Relaxed structures: SrIrCoSi2

In SrIrCoSi2, one Co atom in 5 was replaced by Mn or Rh. All runs used one cell of 25 atoms, in which the atoms and the lattice relaxed.

Mn substituting for Co in SrIrCoSi2 (I-4m2), 1 in 5, spin-polarized, relaxed in r2SCAN (VASP):
{"group": "I-4", "cell": {"a": 9.038, "c": 10.649}, "sites": [["Co", "8g", 0.1003, 0.7005, 0.9987], ["Ir", "2a", 0, 0, 0], ["Ir", "8g", 0.0983, 0.7037, 0.5], ["Mn", "2b", 0, 0, 0.5], ["Si", "4f", 0, 0.5, 0.1073], ["Si", "8g", 0.1013, 0.2019, 0.8899], ["Si", "8g", 0.1045, 0.2085, 0.6197], ["Sr", "2d", 0, 0.5, 0.75], ["Sr", "8g", 0.0976, 0.2009, 0.2487]]}

Mn substituting for Co in SrIrCoSi2 (I-4m2), 1 in 5, spin-polarized, relaxed in PBEsol (VASP):
{"group": "I-4", "cell": {"a": 9.005, "c": 10.368}, "sites": [["Co", "8g", 0.101, 0.7003, 0.9998], ["Ir", "2a", 0, 0, 0], ["Ir", "8g", 0.0991, 0.7009, 0.4997], ["Mn", "2b", 0, 0, 0.5], ["Si", "4f", 0, 0.5, 0.1137], ["Si", "8g", 0.1001, 0.2013, 0.8858], ["Si", "8g", 0.101, 0.2018, 0.6185], ["Sr", "2d", 0, 0.5, 0.75], ["Sr", "8g", 0.0995, 0.2004, 0.2488]]}

Rh substituting for Co in SrIrCoSi2 (I-4m2), 1 in 5, relaxed in r2SCAN (VASP):
{"group": "I-4", "cell": {"a": 9.061, "c": 10.602}, "sites": [["Co", "8g", 0.0983, 0.7007, 0.0011], ["Ir", "2a", 0, 0, 0], ["Ir", "8g", 0.1008, 0.6977, 0.4995], ["Rh", "2b", 0, 0, 0.5], ["Si", "4f", 0, 0.5, 0.1134], ["Si", "8g", 0.0999, 0.1997, 0.8884], ["Si", "8g", 0.1033, 0.207, 0.6115], ["Sr", "2d", 0, 0.5, 0.75], ["Sr", "8g", 0.0996, 0.1993, 0.2507]]}

Rh substituting for Co in SrIrCoSi2 (I-4m2), 1 in 5, relaxed in PBEsol (VASP):
{"group": "I-4", "cell": {"a": 9.017, "c": 10.38}, "sites": [["Co", "8g", 0.0985, 0.7008, 0.0009], ["Ir", "2a", 0, 0, 0], ["Ir", "8g", 0.1008, 0.6979, 0.4997], ["Rh", "2b", 0, 0, 0.5], ["Si", "4f", 0, 0.5, 0.1169], ["Si", "8g", 0.0999, 0.1998, 0.8842], ["Si", "8g", 0.1032, 0.2068, 0.6159], ["Sr", "2d", 0, 0.5, 0.75], ["Sr", "8g", 0.0995, 0.1995, 0.2507]]}
